Relaxed structures: Gd4Sb3

In Gd4Sb3, one Sb atom in 12 was replaced by P, In or Sn. All runs used one cell of 28 atoms, in which the atoms and the lattice relaxed.

Gd4Sb3 (I-43d), spin-polarized, relaxed in PBEsol:
{"group": "I-43d", "cell": {"a": 9.18}, "sites": [["Gd", "16c", 0.0725, 0.0725, 0.0725], ["Sb", "12a", 0, 0.25, 0.375]]}

Gd4Sb3 (I-43d), spin-polarized, relaxed in r2SCAN:
{"group": "I-43d", "cell": {"a": 9.312}, "sites": [["Gd", "16c", 0.0732, 0.0732, 0.0732], ["Sb", "12a", 0, 0.25, 0.375]]}

Gd4Sb3 (I-43d), spin-polarized, relaxed in HSE06:
{"group": "I-43d", "cell": {"a": 9.303}, "sites": [["Gd", "16c", 0.072, 0.072, 0.072], ["Sb", "12a", 0, 0.25, 0.375]]}

Gd4Sb3 (I-43d), spin-polarized, relaxed in HISS:
{"group": "I-43d", "cell": {"a": 9.293}, "sites": [["Gd", "16c", 0.0718, 0.0718, 0.0718], ["Sb", "12a", 0, 0.25, 0.375]]}

P substituting for Sb in Gd4Sb3 (I-43d), 1 in 12, spin-polarized, relaxed in PBEsol:
{"group": "P-4", "cell": {"a": 9.106, "c": 9.167}, "sites": [["Gd", "4h", 0.0727, 0.1777, 0.3042], ["Gd", "4h", 0.0744, 0.3224, 0.9497], ["Gd", "4h", 0.1972, 0.5697, 0.5506], ["Gd", "4h", 0.3245, 0.5712, 0.2032], ["P", "1d", 0.5, 0.5, 0.5], ["Sb", "1a", 0, 0, 0], ["Sb", "2g", 0, 0.5, 0.2529], ["Sb", "4h", 0.1211, 0.2526, 0.6255], ["Sb", "4h", 0.2497, 0.6236, 0.8773]]}

P substituting for Sb in Gd4Sb3 (I-43d), 1 in 12, spin-polarized, relaxed in r2SCAN:
{"group": "P-4", "cell": {"a": 9.236, "c": 9.308}, "sites": [["Gd", "4h", 0.0733, 0.1783, 0.304], ["Gd", "4h", 0.0746, 0.3227, 0.95], ["Gd", "4h", 0.1958, 0.5701, 0.5495], ["Gd", "4h", 0.3248, 0.5723, 0.2017], ["P", "1d", 0.5, 0.5, 0.5], ["Sb", "1a", 0, 0, 0], ["Sb", "2g", 0, 0.5, 0.2513], ["Sb", "4h", 0.1221, 0.2526, 0.6256], ["Sb", "4h", 0.2498, 0.6237, 0.876]]}

P substituting for Sb in Gd4Sb3 (I-43d), 1 in 12, spin-polarized, relaxed in HSE06:
{"group": "P-4", "cell": {"a": 9.232, "c": 9.3}, "sites": [["Gd", "4h", 0.0722, 0.1792, 0.305], ["Gd", "4h", 0.0733, 0.3216, 0.9486], ["Gd", "4h", 0.1967, 0.5689, 0.5506], ["Gd", "4h", 0.3236, 0.5712, 0.2001], ["P", "1d", 0.5, 0.5, 0.5], ["Sb", "1a", 0, 0, 0], ["Sb", "2g", 0, 0.5, 0.2512], ["Sb", "4h", 0.1226, 0.2523, 0.6256], ["Sb", "4h", 0.2498, 0.6238, 0.8758]]}

P substituting for Sb in Gd4Sb3 (I-43d), 1 in 12, spin-polarized, relaxed in HISS:
{"group": "P-4", "cell": {"a": 9.221, "c": 9.294}, "sites": [["Gd", "4h", 0.0723, 0.1795, 0.3053], ["Gd", "4h", 0.0732, 0.3213, 0.9485], ["Gd", "4h", 0.197, 0.5687, 0.5506], ["Gd", "4h", 0.3232, 0.5713, 0.1996], ["P", "1d", 0.5, 0.5, 0.5], ["Sb", "1a", 0, 0, 0], ["Sb", "2g", 0, 0.5, 0.2511], ["Sb", "4h", 0.1227, 0.2522, 0.6256], ["Sb", "4h", 0.2498, 0.6237, 0.8756]]}

In substituting for Sb in Gd4Sb3 (I-43d), 1 in 12, spin-polarized, relaxed in PBEsol:
{"group": "P-4", "cell": {"a": 9.181, "c": 9.198}, "sites": [["Gd", "4h", 0.0722, 0.1776, 0.3021], ["Gd", "4h", 0.0728, 0.3221, 0.9476], ["Gd", "4h", 0.1764, 0.5721, 0.5527], ["Gd", "4h", 0.3228, 0.5735, 0.1971], ["In", "1d", 0.5, 0.5, 0.5], ["Sb", "1a", 0, 0, 0], ["Sb", "2g", 0, 0.5, 0.2496], ["Sb", "4h", 0.1249, 0.2494, 0.6252], ["Sb", "4h", 0.2499, 0.6251, 0.8753]]}

In substituting for Sb in Gd4Sb3 (I-43d), 1 in 12, spin-polarized, relaxed in r2SCAN:
{"group": "P-4", "cell": {"a": 9.309, "c": 9.336}, "sites": [["Gd", "4h", 0.0722, 0.1771, 0.3022], ["Gd", "4h", 0.0736, 0.3227, 0.949], ["Gd", "4h", 0.179, 0.5725, 0.5527], ["Gd", "4h", 0.3232, 0.5734, 0.1981], ["In", "1d", 0.5, 0.5, 0.5], ["Sb", "1a", 0, 0, 0], ["Sb", "2g", 0, 0.5, 0.2509], ["Sb", "4h", 0.1234, 0.2499, 0.6255], ["Sb", "4h", 0.2495, 0.6252, 0.876]]}

In substituting for Sb in Gd4Sb3 (I-43d), 1 in 12, spin-polarized, relaxed in HSE06:
{"group": "P-4", "cell": {"a": 9.307, "c": 9.331}, "sites": [["Gd", "4h", 0.0708, 0.1782, 0.3035], ["Gd", "4h", 0.0725, 0.3214, 0.9476], ["Gd", "4h", 0.1796, 0.5712, 0.5545], ["Gd", "4h", 0.3218, 0.5722, 0.1969], ["In", "1d", 0.5, 0.5, 0.5], ["Sb", "1a", 0, 0, 0], ["Sb", "2g", 0, 0.5, 0.2509], ["Sb", "4h", 0.1232, 0.2498, 0.6254], ["Sb", "4h", 0.2496, 0.6255, 0.8762]]}

In substituting for Sb in Gd4Sb3 (I-43d), 1 in 12, spin-polarized, relaxed in HISS:
{"group": "P-4", "cell": {"a": 9.299, "c": 9.323}, "sites": [["Gd", "4h", 0.0706, 0.1783, 0.3036], ["Gd", "4h", 0.0724, 0.3212, 0.9474], ["Gd", "4h", 0.1801, 0.571, 0.5548], ["Gd", "4h", 0.3216, 0.5721, 0.1969], ["In", "1d", 0.5, 0.5, 0.5], ["Sb", "1a", 0, 0, 0], ["Sb", "2g", 0, 0.5, 0.2508], ["Sb", "4h", 0.1229, 0.2498, 0.6254], ["Sb", "4h", 0.2496, 0.6255, 0.8763]]}

Sn substituting for Sb in Gd4Sb3 (I-43d), 1 in 12, spin-polarized, relaxed in PBEsol:
{"group": "P-4", "cell": {"a": 9.186, "c": 9.189}, "sites": [["Gd", "4h", 0.0722, 0.1773, 0.3023], ["Gd", "4h", 0.0728, 0.3224, 0.9477], ["Gd", "4h", 0.1777, 0.5719, 0.553], ["Gd", "4h", 0.3228, 0.5725, 0.1979], ["Sb", "1a", 0, 0, 0], ["Sb", "2g", 0, 0.5, 0.2502], ["Sb", "4h", 0.1245, 0.2496, 0.6251], ["Sb", "4h", 0.2498, 0.6252, 0.8755], ["Sn", "1d", 0.5, 0.5, 0.5]]}

Sn substituting for Sb in Gd4Sb3 (I-43d), 1 in 12, spin-polarized, relaxed in r2SCAN:
{"group": "P-4", "cell": {"a": 9.313, "c": 9.321}, "sites": [["Gd", "4h", 0.0726, 0.177, 0.3018], ["Gd", "4h", 0.0733, 0.3232, 0.9484], ["Gd", "4h", 0.1787, 0.5726, 0.5527], ["Gd", "4h", 0.3234, 0.5727, 0.1989], ["Sb", "1a", 0, 0, 0], ["Sb", "2g", 0, 0.5, 0.2506], ["Sb", "4h", 0.1239, 0.2499, 0.6252], ["Sb", "4h", 0.2497, 0.6253, 0.876], ["Sn", "1d", 0.5, 0.5, 0.5]]}

Sn substituting for Sb in Gd4Sb3 (I-43d), 1 in 12, spin-polarized, relaxed in HSE06:
{"group": "P-4", "cell": {"a": 9.308, "c": 9.315}, "sites": [["Gd", "4h", 0.0714, 0.1782, 0.3032], ["Gd", "4h", 0.072, 0.3217, 0.9469], ["Gd", "4h", 0.1796, 0.5713, 0.5542], ["Gd", "4h", 0.3219, 0.5714, 0.1975], ["Sb", "1a", 0, 0, 0], ["Sb", "2g", 0, 0.5, 0.2505], ["Sb", "4h", 0.1238, 0.2497, 0.6251], ["Sb", "4h", 0.2497, 0.6253, 0.876], ["Sn", "1d", 0.5, 0.5, 0.5]]}

Sn substituting for Sb in Gd4Sb3 (I-43d), 1 in 12, spin-polarized, relaxed in HISS:
{"group": "P-4", "cell": {"a": 9.298, "c": 9.306}, "sites": [["Gd", "4h", 0.0712, 0.1784, 0.3034], ["Gd", "4h", 0.0719, 0.3215, 0.9467], ["Gd", "4h", 0.1799, 0.5712, 0.5544], ["Gd", "4h", 0.3218, 0.5713, 0.1975], ["Sb", "1a", 0, 0, 0], ["Sb", "2g", 0, 0.5, 0.2504], ["Sb", "4h", 0.1236, 0.2497, 0.6251], ["Sb", "4h", 0.2497, 0.6253, 0.8761], ["Sn", "1d", 0.5, 0.5, 0.5]]}
